Relaxed structures: ZnGeP2

In ZnGeP2, every Zn atom was replaced by Cu or Cd. Each began in the structure of ZnGeP2, and the atoms and the lattice relaxed within its symmetry.

CuGeP2 (I-42d), relaxed in PBEsol (VASP):
{"group": "I-42d", "cell": {"a": 5.297, "c": 10.486}, "sites": [["Cu", "4a", 0, 0, 0], ["Ge", "4b", 0, 0, 0.5], ["P", "8d", 0.2326, 0.25, 0.125]]}

CuGeP2 (I-42d), relaxed in LDA (Quantum ESPRESSO):
{"group": "I-42d", "cell": {"a": 5.241, "c": 10.41}, "sites": [["Cu", "4a", 0, 0, 0], ["Ge", "4b", 0, 0, 0.5], ["P", "8d", 0.2307, 0.25, 0.125]]}

CdGeP2 (I-42d), held on the lattice of ZnGeP2, relaxed in PBEsol (VASP):
{"group": "I-42d", "cell": {"a": 5.426, "c": 10.709}, "sites": [["Cd", "4a", 0, 0, 0], ["Ge", "4b", 0, 0, 0.5], ["P", "8d", 0.2217, 0.25, 0.625]]}

CdGeP2 (I-42d), held on the lattice of ZnGeP2, relaxed in LDA (Quantum ESPRESSO):
{"group": "I-42d", "cell": {"a": 5.372, "c": 10.62}, "sites": [["Cd", "4a", 0, 0, 0], ["Ge", "4b", 0, 0, 0.5], ["P", "8d", 0.2229, 0.25, 0.625]]}
